Triclinic Zn10S6TeSe3 from first principles

This crystal was built from Zn5S3Se2 (C2; itself made from ZnS by substitution) by replacing 25% of the Se by Te in an ordered pattern.

How was it computed?
We optimised the atoms and lattice with plane-wave PBEsol. For comparison we relaxed it with the machine-learned potential PET-OMat-S+D3(BJ).

Computing times, on virtual CPUs of a shared Intel Xeon (Granite Rapids) server
Method | k-points | One run
PBEsol | 4×3×3 | 3.5 min on 2 CPUs
r2SCAN | 4×3×3 | 2.1 min on 2 CPUs
PET-OMat-S+D3(BJ) | n/a | under 1 s on 1 CPU
One run is the wall time to compute the 20-atom cell from scratch, at fixed geometry with those k-points, plus any analysis of its bands, orbitals and charges, which differs between methods.

Spin-orbit coupling is left out of the properties listed below, though the crystal holds Te. The formation energy's elemental references include the S8 molecule.

Where are the atoms?
The crystal is triclinic (P1). Its primitive cell in POSCAR format:
Zn10S6TeSe3
1.0
-0.0001 5.5097 -0.0004
-6.1514 -0.0004 6.1591
6.1542 -0.0006 6.1619
S Zn Te Se
6 10 1 3
Direct
0.1482 0.6993 0.6013
0.6503 0.2036 0.1086
0.1514 0.3001 0.3945
0.6488 0.7926 0.8987
0.6508 0.9979 0.4946
0.1486 0.5027 0.0017
0.9007 0.6981 0.0922
0.4138 0.2019 0.58
0.3976 0.8008 0.41
0.8855 0.3127 0.9151
0.8761 0.8842 0.6918
0.3886 0.3961 0.1959
0.9226 0.4993 0.4984
0.4365 0.9953 0.0096
0.8971 0.1058 0.3036
0.3828 0.6057 0.8034
0.1498 0.098 0.7999
0.65 0.5979 0.2999
0.1516 0.9008 0.2022
0.6492 0.4073 0.6986

What does the calculation predict?
Property | PBEsol | PET-OMat-S+D3(BJ)
Band gap (eV) | 1.60 | n/a
Formation energy (eV/atom) | −0.722 | −0.745
Volume per atom (Å³) | 20.88 | 21.15
Bulk modulus (GPa) | n/a | 68

In PBEsol the gap is direct in this ordered cell; the valence edge is mainly S p and Se p; the conduction edge is mainly Zn s and S s. r2SCAN in a DFT program disagrees on the band gap, giving 2.28 eV.

What is known of its stability?
At 0 K, PET-OMat-S+D3(BJ) finds no imaginary vibration in a supercell of 40 atoms. Its PBEsol energy of mixing from Zn5S3Se2 and Zn5S3Te2 in the C2 structure is +3 meV/atom.